Crystal record: KTl2Li3I3Br3 (Cm)

KTl2Li3I3Br3 was derived from RbLiClBr (R3m; itself made from LiCl by substitution) by replacing Cl by I, then replacing Rb by Tl, then replacing 33.3% of the Tl by K in an ordered pattern.

PBEsol: plane-wave DFT (our DFT code), gave the structure
HSEsol: hybrid DFT (VASP), at the PBEsol geometry
PET-MAD-S 1.6: machine-learned potential, relaxed for itself

Computing times, on virtual CPUs of a shared Intel Xeon (Granite Rapids) server
Method | k-points | One run
PBEsol (our DFT code) | 4×4×3 | 3.5 min on 1 CPU
r2SCAN (our DFT code) | 4×4×3 | 57 s on 1 CPU
HSEsol (VASP) | 2×2×2 | not given
PET-MAD-S 1.6 | n/a | under 1 s on 1 CPU
One run is the wall time to compute the 12-atom cell from scratch, at fixed geometry with those k-points, plus any analysis of its bands, orbitals and charges, which differs between methods.

Spin-orbit coupling is left out of the properties listed below, though the crystal holds I and Tl. The formation energy's elemental references include the Br2 molecule and the I2 molecule.

{"space_group": "Cm (No. 8)", "abc_angstrom": [7.408, 12.834, 7.928], "angles": [90, 108.14, 90], "sites": [["Li", "4b", 0.3272, 0.3319, 0.9804], ["Li", "2a", 0.3261, 0, 0.9807], ["I", "4b", 0.0687, 0.3331, 0.206], ["I", "2a", 0.0691, 0, 0.2066], ["Br", "4b", 0.0985, 0.1656, 0.7988], ["Br", "2a", 0.6019, 0, 0.8], ["K", "2a", 0.8405, 0, 0.5229], ["Tl", "4b", 0.3367, 0.1664, 0.5097]]}

At 0 K, PBEsol finds no imaginary vibration at the zone centre.

Method | Band gap (eV) | Formation energy (eV/atom) | Volume per atom (Å³) | Mean static permittivity
PBEsol | 2.50 | −1.287 | 29.84 | 17.1
HSEsol | 3.24 | n/a | n/a | n/a
PET-MAD-S 1.6 | n/a | −1.452 | 31.13 | n/a

In PBEsol the gap is indirect; the valence edge is mainly I p, Br p and Tl s; the conduction edge is mainly Tl p.